Cubic NaBaBi from first principles

NaBaBi was derived from NaBaSb (F-43m) by replacing Sb by Bi.

Method
r2SCAN: meta-GGA DFT (VASP), gave the structure
PBEsol: plane-wave DFT (VASP), relaxed for itself

Computing times, on virtual CPUs of a shared Intel Xeon server
Method | k-points | One run
r2SCAN (VASP) | 6×6×6 | not given
PBEsol (VASP) | 6×6×6 | not given
MGGAC (VASP) | 6×6×6 | not given
MS2 (GPAW) | 6×6×6 | 60 s on 2 CPUs
HSE06 (VASP) | 4×4×4 | not given
SCAN0 (VASP) | 4×4×4 | not given
One run is the wall time to compute the 3-atom cell from scratch, at fixed geometry with those k-points, plus any analysis of its bands, orbitals and charges, which differs between methods.

Spin-orbit coupling is left out of the properties listed below, though the crystal holds Bi. For the thermal conductivity, force constants were fitted to randomly displaced supercells, with k-meshes of their own, for the phonons' Boltzmann equation with three-phonon, four-phonon and isotope scattering. The crystal is perfect, ordered and at its 0 K volume, and conduction and scattering by electrons are left out. With r2SCAN or PBEsol, half of about 90 measured crystals came within a fifth and nine in ten within a factor of 2, not counting the softest and most anharmonic, for which no value is given. Heat that tunnels between modes is added, by Wigner's formula. Where no program gave Born charges under r2SCAN, PBEsol's were used, which in eleven tests changed a value by up to 4%. Where vibrations are sensitive to thermal motion, as here, PBEsol has typically come out a sixth too low. A learned potential lacks long-range dipole forces, and is typically 10 to 25% from DFT.

Properties
Band gap (eV): r2SCAN gives 1.16, PBEsol gives 0.72
Formation energy (eV/atom): r2SCAN gives −0.893, PBEsol gives −0.710
Volume per atom (Å³): r2SCAN gives 43.17, PBEsol gives 41.69
Mean lattice thermal conductivity at 300 K (W/(m K)): r2SCAN gives 1.40

In r2SCAN the gap is indirect; the valence edge is mainly Bi p; the conduction edge is mainly Bi s and Na s. SCAN0 typically makes a semiconductor's gap 0.7 eV too wide. The hybrid SCAN0 in the program VASP disagrees on the band gap, giving 1.97 eV. MGGAC in the program VASP disagrees on the band gap, giving 1.76 eV.

Experiment
A sample of this composition has been made, with a cell that fits P-62m (quoted by Hirt et al., 2004).

Stability
At 0 K, PBEsol finds no imaginary vibration at the zone centre.

Structure
data_NaBaBi
_symmetry_space_group_name_H-M 'F-43m'
_symmetry_Int_Tables_number 216
_cell_length_a 8.031
_cell_length_b 8.031
_cell_length_c 8.031
_cell_angle_alpha 90
_cell_angle_beta 90
_cell_angle_gamma 90
loop_
_atom_site_label
_atom_site_fract_x
_atom_site_fract_y
_atom_site_fract_z
Na1 0 0 0
Bi1 0.25 0.25 0.25
Ba1 0 0 0.5